Computed properties of Zn2CuAl (Cmmm)

This crystal was built from Pd2CuAl (Cmmm) by replacing Pd by Zn.

The geometry is from r2SCAN (our DFT code, 500 eV cutoff) under symmetry constraints. Values from PBEsol (our DFT code) follow a separate relaxation.

Computing times, on virtual CPUs of a shared AMD EPYC server
Method | k-points | One run
r2SCAN (our DFT code) | 10×10×14 | 73 s on 1 CPU
PBEsol (our DFT code) | 10×10×14 | 46 s on 1 CPU
r2SCAN-L (VASP) | 10×10×14 | not given
r2SCAN+SOC (our DFT code) | 10×10×14 | 2.3 min on 1 CPU
HSE06 (our DFT code) | 8×8×11 | 70 s on 4 CPUs
One run is the wall time to compute the 4-atom cell from scratch, at fixed geometry with those k-points, plus any analysis of its bands, orbitals and charges, which differs between methods.

The cell's proportions changed by 23% as it relaxed. The plasma energy is the unscreened one, from the bands' slopes on the Fermi surface, which was sampled on a fine grid of its own, and not on the k-mesh. It is not the plasmon's energy, which is shifted by transitions between bands. Among metals that have been measured, Drude fits to optical data mostly come within 10% of such values for simple and noble metals. They are up to about 40% lower for transition metals and their compounds, and lower still for strongly correlated ones. The mean over directions is a root mean square. The resistivity is only the part that phonons cause in a perfect, ordered crystal, by the Boltzmann equation with harmonic phonons and no thermal expansion. In tests, half of 74 compounds measured 1.1 to 2 times r2SCAN's value, or 1.2 to 2.1 times PBEsol's, in part from their defects. A quarter measured more, carbides often several times as much, and a few about a third less than was computed. The mean over directions is the inverse of the mean conductivity, and is near a polycrystal's value.

The crystal is orthorhombic (Cmmm). Its primitive cell in POSCAR format:
Zn2CuAl
1.0
2.5737 -3.7773 0
2.5737 3.7773 0
0 0 2.8357
Al Cu Zn
1 1 2
Direct
0 0 0.5
0.5 0.5 0.5
0 0.5 0
0.5 0 0

At 0 K, r2SCAN finds no imaginary vibration in a supercell of 180 atoms.

Method | Formation energy (eV/atom) | Volume per atom (Å³) | Resistivity from phonons at 300 K (mean over directions), in μΩ cm | Drude plasma energy (mean over directions), in eV
r2SCAN | −0.012 | 13.78 | 6.2 | 8.63
PBEsol | −0.017 | 13.69 | 6.3 | 8.69

It has no band gap in r2SCAN. It has none in HSE06 either.